Relaxed structures: HoSeH

In HoSeH, every Se atom was replaced by S or Te. Each began in the structure of HoSeH, and the atoms and the lattice relaxed within its symmetry.

HoSeH (P-6m2), spin-polarized, not the ground state, relaxed in PBEsol (VASP):
{"group": "P-6m2", "cell": {"a": 3.773, "c": 3.835}, "sites": [["H", "1a", 0, 0, 0], ["Ho", "1e", "2/3", "1/3", 0], ["Se", "1d", "1/3", "2/3", 0.5]]}

HoSeH (P-6m2), spin-polarized, not the ground state, relaxed in BEEF-vdW (VASP):
{"group": "P-6m2", "cell": {"a": 3.874, "c": 3.971}, "sites": [["H", "1a", 0, 0, 0], ["Ho", "1e", "2/3", "1/3", 0], ["Se", "1d", "1/3", "2/3", 0.5]]}

HoSeH (P-6m2), spin-polarized, not the ground state, relaxed in r2SCAN (VASP):
{"group": "P-6m2", "cell": {"a": 3.817, "c": 3.906}, "sites": [["H", "1a", 0, 0, 0], ["Ho", "1e", "2/3", "1/3", 0], ["Se", "1d", "1/3", "2/3", 0.5]]}

HoSH (P-6m2), spin-polarized, relaxed in PBEsol (VASP):
{"group": "P-6m2", "cell": {"a": 3.677, "c": 3.648}, "sites": [["H", "1a", 0, 0, 0], ["Ho", "1e", "2/3", "1/3", 0], ["S", "1d", "1/3", "2/3", 0.5]]}

HoSH (P-6m2), spin-polarized, relaxed in BEEF-vdW (VASP):
{"group": "P-6m2", "cell": {"a": 3.768, "c": 3.769}, "sites": [["H", "1a", 0, 0, 0], ["Ho", "1e", "2/3", "1/3", 0], ["S", "1d", "1/3", "2/3", 0.5]]}

HoSH (P-6m2), spin-polarized, relaxed in r2SCAN (VASP):
{"group": "P-6m2", "cell": {"a": 3.717, "c": 3.724}, "sites": [["H", "1a", 0, 0, 0], ["Ho", "1e", "2/3", "1/3", 0], ["S", "1d", "1/3", "2/3", 0.5]]}

HoTeH (P-6m2), spin-polarized, not the ground state, relaxed in BEEF-vdW (VASP):
{"group": "P-6m2", "cell": {"a": 3.981, "c": 4.454}, "sites": [["H", "1a", 0, 0, 0], ["Ho", "1e", "2/3", "1/3", 0], ["Te", "1d", "1/3", "2/3", 0.5]]}

HoTeH (P-6m2), spin-polarized, not the ground state, relaxed in r2SCAN (VASP):
{"group": "P-6m2", "cell": {"a": 3.975, "c": 4.279}, "sites": [["H", "1a", 0, 0, 0], ["Ho", "1e", "2/3", "1/3", 0], ["Te", "1d", "1/3", "2/3", 0.5]]}

HoSH (P-6m2), held on the lattice of HoSeH, spin-polarized, relaxed in PBEsol (VASP):
{"group": "P-6m2", "cell": {"a": 3.773, "c": 3.835}, "sites": [["H", "1a", 0, 0, 0], ["Ho", "1e", "2/3", "1/3", 0], ["S", "1d", "1/3", "2/3", 0.5]]}

HoSH (P-6m2), held on the lattice of HoSeH, spin-polarized, relaxed in BEEF-vdW (VASP):
{"group": "P-6m2", "cell": {"a": 3.874, "c": 3.971}, "sites": [["H", "1a", 0, 0, 0], ["Ho", "1e", "2/3", "1/3", 0], ["S", "1d", "1/3", "2/3", 0.5]]}

HoSH (P-6m2), held on the lattice of HoSeH, spin-polarized, relaxed in r2SCAN (VASP):
{"group": "P-6m2", "cell": {"a": 3.818, "c": 3.907}, "sites": [["H", "1a", 0, 0, 0], ["Ho", "1e", "2/3", "1/3", 0], ["S", "1d", "1/3", "2/3", 0.5]]}
